Relaxed structures: Nb4AsP3

The P and As atoms of Nb4AsP3 were arranged in different patterns on the sites that they share. All patterns used one cell of 16 atoms with 8 of these sites, and the atoms and the lattice relaxed.

Nb4AsP3 (Cm), relaxed in PBEsol (VASP):
{"group": "Cm", "cell": {"a": 6.699, "b": 6.699, "c": 11.846, "beta": 106.42}, "sites": [["As", "2a", 0.1726, 0, 0.8403], ["As", "2a", 0.2932, 0, 0.5865], ["Nb", "2a", 0.0102, 0.5, 0.0097], ["Nb", "2a", 0.3774, 0.5, 0.2549], ["Nb", "2a", 0.3777, 0, 0.2553], ["Nb", "2a", 0.4994, 0.5, 0.009], ["Nb", "4b", 0.0003, 0.25, 0.5008], ["Nb", "4b", 0.3771, 0.2554, 0.755], ["P", "2a", 0.1669, 0.5, 0.838], ["P", "2a", 0.2921, 0.5, 0.5843], ["P", "4b", 0.1677, 0.2499, 0.3354], ["P", "4b", 0.2947, 0.248, 0.0891]]}
